Crystal record: HfZrMnSi4 (Cmcm)

The starting structure is that of Zr2CuGe4 (Cmcm), with Cu replaced by Mn, the Zr on one of its sites replaced by Hf, and Ge replaced by Si.

Method
VASP relaxed the atoms and the lattice in PBE, with PBE PAW potentials (Si, Mn_pv, Zr_sv, Hf_pv), a 520 eV cutoff, Gaussian smearing of 0.1 eV and 7×7×7 k-points along the computed cell's own vectors. The spins are collinear and spin–orbit coupling is left out, so no moment has an orbital part. An atom's moment is the part within a sphere round it, so the atoms' moments needn't add up to the cell's. In a test, such moments on V to Ni lay typically 0.2 to 0.4 μB from measured ordered moments. In a test, a search of spin orders like the one below ended with antiparallel spins for three in four known antiferromagnets, and with parallel ones for seven in eight ferromagnets.

Computing times, on virtual CPUs of a shared server
Method | k-points | Work | Runs | Total CPU time
PBE (VASP) | 7×7×7 | 1 cell of 14 atoms, relaxed | 6 | 6.2 h
A total includes any relaxation, mostly from another method's geometry, and further runs for band edges, spin states, other properties or references, whose cells and meshes can differ.

The PBE formation energy is against the pure elements, each relaxed by the same method, and has no fitted corrections. In a test on known compounds, such values lay typically 0.05 eV per atom from measured enthalpies, and over 0.18 in one case of ten. It doesn't show whether the crystal is stable against other compounds.

Structure
The crystal is orthorhombic, Cmcm (No. 63), with a = 3.686 Å, b = 33.020 Å, c = 3.672 Å. These and the sites are of the conventional cell, and the computed one has 14 atoms.

Element | Site | Position | Spin moment in PBE (μB)
Si | 4c | 0, 0.1126, 1/4 | 0.00
Si | 4c | 0, 0.2041, 3/4 | −0.05
Si | 4c | 0, 0.5238, 1/4 | 0.00
Si | 4c | 0, 0.3875, 1/4 | 0.00
Mn | 4c | 0, 0.2501, 1/4 | 2.00
Zr | 4c | 0, 0.0473, 3/4 | 0.00
Hf | 4c | 0, 0.6765, 1/4 | −0.08

Results
Net spin moment of the 14-atom cell: PBE gives 3.79 μB
Formation energy: PBE gives −0.595 eV/atom
Volume: PBE gives 15.96 Å³ per atom

In PBE the state given has parallel spins, and no gap or one of under 0.1 eV. Its spins started with sizes of 4 μB on Mn. The crystal was first relaxed from a start with parallel spins, and two other patterns of signs were then tried at that geometry. The first state is the one given. The nearest other had antiparallel spins that cancel, and lay 4 meV per atom of Mn above it. So small a difference leaves the true order open. The relaxation kept the symmetry of the atoms and their starting spins. Any distortions of under 0.02 Å were then averaged out.